Crystal record: Ti2WAl2 (C2/m)

The starting structure is a calculated one from the Alexandria database (agm005872998).

The geometry is from r2SCAN (our DFT code, 500 eV cutoff) under symmetry constraints. Values from the hybrid HSE06 (our DFT code), PBEsol (our DFT code) and the machine-learned potential PET-OMat-S follow a separate relaxation.

Computing times, on virtual CPUs of a shared AMD EPYC server
Method | k-points | One run
r2SCAN (our DFT code) | 8×8×13 | 73 s on 1 CPU
r2SCAN (VASP) | 8×8×13 | not given
PBEsol (our DFT code) | 8×8×13 | 38 s on 1 CPU
rMS-RPBEl (VASP) | 8×8×13 | not given
rSCAN (VASP) | 8×8×13 | not given
HSEsol (our DFT code) | 7×7×11 | 46 s on 4 CPUs
HSE06 (our DFT code) | 7×7×11 | 48 s on 4 CPUs
PET-OMat-S | n/a | under 1 s on 1 CPU
PBEsol+DMFT (w2dynamics) | 12×8×8 | not given
One run is the wall time to compute the 5-atom cell from scratch, at fixed geometry with those k-points, plus any analysis of its bands, orbitals and charges, which differs between methods. DMFT's k-points and times are for primitive cells, which can have fewer atoms, and one run covers its bands and all the iterations of its loop.

HSE06 tends to make a metal's bands too wide and its moments too large, so a GGA is often nearer to measurement. The density of states is a broadened average over interpolated bands, and can be 20% or more from the value at the Fermi level itself.

Formation energy (eV/atom): r2SCAN gives −0.270, HSE06 gives −0.259, PBEsol gives −0.245, PET-OMat-S gives −0.242
Volume per atom (Å³): r2SCAN gives 15.93, HSE06 gives 15.94, PBEsol gives 15.68, PET-OMat-S gives 16.12
Bulk modulus (GPa): HSE06 gives 146, PBEsol gives 144, PET-OMat-S gives 133
Density of states at E_F (states/eV per atom): r2SCAN gives 0.65, HSE06 gives 0.39, PBEsol gives 0.70
Shear modulus (GPa): HSE06 gives 75, PBEsol gives 73, PET-OMat-S gives 61
Debye temperature from elasticity (K): HSE06 gives 432, PBEsol gives 425, PET-OMat-S gives 393
Highest phonon at Γ (cm⁻¹): HSE06 gives 340, PBEsol gives 365, PET-OMat-S gives 348

It has no band gap in r2SCAN, and the states at the Fermi level are mainly Ti d. It has none in HSEsol or HSE06 either. The force field EAM disagrees on the shear modulus, giving 33 GPa. Dynamical mean-field theory (PBEsol+DMFT in w2dynamics; U = 3.7 eV and J = 0.57 eV on Ti d) describes the paramagnet at 600 K. Such results depend on U and J. The paramagnet is a Fermi liquid. It has a mass enhancement of 1.1 and no large unscreened d moment.

At 0 K, PBEsol finds no imaginary vibration at the zone centre.

data_Ti2WAl2
_symmetry_space_group_name_H-M 'C2/m'
_symmetry_Int_Tables_number 12
_cell_length_a 12.903
_cell_length_b 4.474
_cell_length_c 2.815
_cell_angle_alpha 90
_cell_angle_beta 101.41
_cell_angle_gamma 90
loop_
_atom_site_label
_atom_site_fract_x
_atom_site_fract_y
_atom_site_fract_z
Al1 0.194 0 0.4971
Ti1 0.3967 0 0.1593
W1 0 0 0